Relaxed structures: WMo4

Biaxial strain was applied to WMo4 in the (100) plane. Positive strain is tensile. Indices refer to the conventional cell of the ordered crystal (I4/m). On the cubic axes of the simpler crystal in which Mo and W aren't told apart, (100) is of the type {210}. The atoms and the rest of the lattice relaxed, so that the only stress is the imposed one.

WMo4 (I4/m), +0.5% biaxial strain in the (100) plane, relaxed in LDA (Quantum ESPRESSO):
{"group": "C2/m", "cell": {"a": 9.851, "b": 3.128, "c": 6.939, "beta": 134.69}, "sites": [["Mo", "4i", 0.1003, 0.5, 0.8], ["Mo", "4i", 0.1999, 0, 0.5996], ["W", "2a", 0, 0, 0]]}

WMo4 (I4/m), +1% biaxial strain in the (100) plane, relaxed in LDA (Quantum ESPRESSO):
{"group": "C2/m", "cell": {"a": 9.847, "b": 3.143, "c": 6.91, "beta": 134.37}, "sites": [["Mo", "4i", 0.1003, 0.5, 0.8], ["Mo", "4i", 0.2, 0, 0.5997], ["W", "2a", 0, 0, 0]]}

WMo4 (I4/m), +1.5% biaxial strain in the (100) plane, relaxed in LDA (Quantum ESPRESSO):
{"group": "C2/m", "cell": {"a": 9.842, "b": 3.159, "c": 6.881, "beta": 134.06}, "sites": [["Mo", "4i", 0.1003, 0.5, 0.7999], ["Mo", "4i", 0.2001, 0, 0.5999], ["W", "2a", 0, 0, 0]]}

WMo4 (I4/m), +1.5% biaxial strain in the (100) plane, other dimensions held, relaxed in LDA (Quantum ESPRESSO):
{"group": "C2/m", "cell": {"a": 9.929, "b": 3.159, "c": 6.969, "beta": 134.57}, "sites": [["Mo", "4i", 0.1002, 0.5, 0.8001], ["Mo", "4i", 0.2001, 0, 0.5998], ["W", "2a", 0, 0, 0]]}
